Computed properties of C4H5NO4Se (P-1)

This crystal was built from C4H5NO4S (P-1) by replacing S by Se.

How was it computed?
The geometry is from rVV10 (our DFT code, 420 eV cutoff) under symmetry constraints. Values from the hybrid HSE06+D3(BJ) (our DFT code) follow a separate relaxation.

Computing times, on virtual CPUs of a shared AMD EPYC server
Method | k-points | One run
rVV10 (our DFT code) | 4×4×4 | 95 s on 1 CPU
r2SCAN+D3(BJ) (VASP) | 4×4×4 | not given
DD-RSH-CAM (VASP) | 2×2×2 | not given
HSE06+D3(BJ) (our DFT code) | 3×3×3 | 1.7 min on 2 CPUs
One run is the wall time to compute the 30-atom cell from scratch, at fixed geometry with those k-points, plus any analysis of its bands, orbitals and charges, which differs between methods. One run of DD-RSH-CAM (VASP) leaves out the run for its permittivity. Semilocal runs correct the energies, forces and stresses of HSE06+D3(BJ) (our DFT code) for a coarse k-mesh, and a single run's time leaves them out.

The formation energy's elemental references include diamond-cubic C. HSE06+D3(BJ) (our DFT code): In tests on layered crystals, this functional made a layer's own lattice about 1% too small, and put the layers about 3% too close. The HSE06+D3(BJ) k-mesh is coarse, which can put its gap about 0.05 eV off.

Where are the atoms?
The crystal is triclinic, P-1 (No. 2), with a = 6.586 Å, b = 7.480 Å, c = 7.525 Å, α = 64.4°, β = 77.4°, γ = 71.2°. Its sites are H 2i (0.081, 0.587, 0.049), 2i (0.806, 0.019, 0.504), 2i (0.699, 0.109, 0.187), 2i (0.472, 0.036, 0.815), 2i (0.194, 0.099, 0.891); C 2i (0.204, 0.137, 0.449), 2i (0.268, 0.186, 0.580), 2i (0.125, 0.280, 0.260), 2i (0.312, 0.043, 0.787); N 2i (0.133, 0.484, 0.190); O 2i (0.290, 0.377, 0.539), 2i (0.035, 0.234, 0.162), 2i (0.585, 0.449, 0.202), 2i (0.253, 0.779, 0.258); Se 2i (0.336, 0.544, 0.274).

What does the calculation predict?
Property | rVV10 | HSE06+D3(BJ)
Band gap (eV) | 2.48 | 4.75
Formation energy (eV/atom) | −0.329 | −0.290
Volume per atom (Å³) | 10.51 | 10.69
Bulk modulus (GPa) | 13 | n/a

In rVV10 the gap is nearly direct; the valence edge is mainly C p and O p; the conduction edge is mainly O p and Se s. The hybrid DD-RSH-CAM in the program VASP disagrees on the band gap, giving 6.03 eV. The machine-learned potential MACE-MPA-0+D3(BJ) disagrees on the formation energy, giving −0.458 eV/atom.

What is known of its stability?
At 0 K, rVV10 finds no imaginary vibration at the zone centre.